Monoclinic Ti2Cl3I3 from first principles

The starting structure is that of TiI3 (P6_3/mcm), with 1/2 of the I replaced by Cl in one ordered arrangement.

Method
PBE+D3(BJ): plane-wave DFT (VASP), gave the structure
r2SCAN+rVV10: meta-GGA DFT (VASP), at the PBE+D3(BJ) geometry

Computing times, on virtual CPUs of a shared server
Method | k-points | One run
PBE+D3(BJ) (VASP) | 6×6×6 | 3.9 min on 8 CPUs
r2SCAN+rVV10 (VASP) | 6×6×6 | 11 min on 16 CPUs
HSEsol (VASP) | 3×3×4 | 10 min on 16 CPUs
One run is the wall time to compute the 8-atom cell from scratch, at fixed geometry with those k-points, plus any analysis of its bands, orbitals and charges, which differs between methods.

The density of states is a broadened average over interpolated bands, and can be 20% or more from the value at the Fermi level itself. The orbitals' densities at the program's own Fermi level add up to more than the PBE+D3(BJ) density of states. Two such values in three are over 10% too low, and some by half. Spin-orbit coupling is left out of the properties listed below, though the crystal holds I. The formation energy's elemental references include the I2 molecule. The spins were started parallel, and another order may lie lower.

Structure
The crystal is monoclinic (Pm). Its primitive cell in POSCAR format:
Ti2Cl3I3
1.0
0 6.9853 0.0004
-5.9328 0 0
0 -2.8049 5.6888
Cl Ti I
3 2 3
Direct
0.0233 0 0.717
0.2677 0.5 0.9647
0.0154 0.5 0.3067
0.0009 0.7375 0.9969
0.0009 0.2625 0.9969
0.6853 0.5 0.6391
0.3173 0 0.3412
0.6892 0 0.0374

Properties
Property | PBE+D3(BJ) | r2SCAN+rVV10
Band gap (eV) | 0.00 | 0.10
Formation energy (eV/atom) | −1.395 | n/a
Spin moment per atom (μB) | 0.03 | 0.01
Volume per atom (Å³) | 29.47 | n/a
Density of states at E_F (states/eV per atom) | 0.51 | n/a

It has no band gap in PBE+D3(BJ), and the states at the Fermi level are mainly Ti d.